Crystal record: W3Rh (Immm)

This crystal was derived from W3Ag (Immm; itself made from W by substitution) by replacing Ag by Rh.

The geometry is from r2SCAN (our DFT code, 500 eV cutoff) under symmetry constraints. Values from PBEsol (our DFT code) follow a separate relaxation.

Computing times, on virtual CPUs of a shared Intel Xeon server
Method | k-points | One run
r2SCAN (our DFT code) | 11×11×11 | 87 s on 1 CPU
PBEsol (our DFT code) | 11×11×11 | 57 s on 1 CPU
r2SCAN+rVV10 (VASP) | 11×11×11 | not given
HSE06 (our DFT code) | 9×9×9 | 71 s on 4 CPUs
PBEsol+DMFT (w2dynamics) | 10×10×10 | not given
One run is the wall time to compute the 4-atom cell from scratch, at fixed geometry with those k-points, plus any analysis of its bands, orbitals and charges, which differs between methods. DMFT's k-points and times are for primitive cells, which can have fewer atoms, and one run covers its bands and all the iterations of its loop.

A machine-learned potential finds that this structure, once disturbed, distorts and gains at least 23 meV per atom. The plasma energy is the unscreened one, from the bands' slopes on the Fermi surface, which was sampled on a fine grid of its own, and not on the k-mesh. It is not the plasmon's energy, which is shifted by transitions between bands. Among metals that have been measured, Drude fits to optical data mostly come within 10% of such values for simple and noble metals. They are up to about 40% lower for transition metals and their compounds, and lower still for strongly correlated ones. The mean over directions is a root mean square. Spin-orbit coupling can matter with W: in tests on metals with 5d elements, it lowered the plasma energy by 5% typically and 17% at most. The product ρλ of resistivity and mean free path follows from the Fermi surface alone, which was sampled on a fine grid of its own, and not on the k-mesh. It assumes one mean free path λ for all electrons, and gives neither ρ nor λ by itself. The smaller it is, the less resistivity a thin film's or wire's surfaces add. As a guide to real films it is rough: among metals that have been measured, fits to resistivity against thickness match it for some, and are larger for most, at times tenfold. The mean over directions is a harmonic one. Spin-orbit coupling can matter with W: in tests on W and Pt, it raised ρλ by 10 to 25%.

The crystal is orthorhombic (Immm). Its primitive cell in POSCAR format:
W3Rh
1.0
-3.272 0 0
0 4.3898 0
1.636 -2.1949 -4.3137
Rh W
1 3
Direct
0.5 0.5 0
0 0 0
0.2598 0.7598 0.5197
0.7402 0.2402 0.4803

Property | r2SCAN | PBEsol
Formation energy (eV/atom) | 0.164 | 0.140
Volume per atom (Å³) | 15.49 | 15.27
Drude plasma energy (mean over directions), in eV | 5.23 | 5.33
Resistivity times mean free path, ρλ (mean over directions), in 10⁻¹⁶ Ω m² | 8.40 | 8.90

It has no band gap in r2SCAN, and the states at the Fermi level are mainly W d and Rh d. It has none in HSE06 either. Dynamical mean-field theory (PBEsol+DMFT in w2dynamics; U = 4.5 eV and J = 0.67 eV on Rh d) describes the paramagnet at 600 K. Such results depend on U and J. The paramagnet is a Fermi liquid. It has a mass enhancement of 1.1 and no large unscreened d moment.

At 0 K, PBEsol finds no imaginary vibration at the zone centre, though the machine-learned potential PET-OMat-S finds it unstable, with imaginary vibration in a supercell of 64 atoms (down to 105i cm⁻¹). In r2SCAN it is unstable against its elements.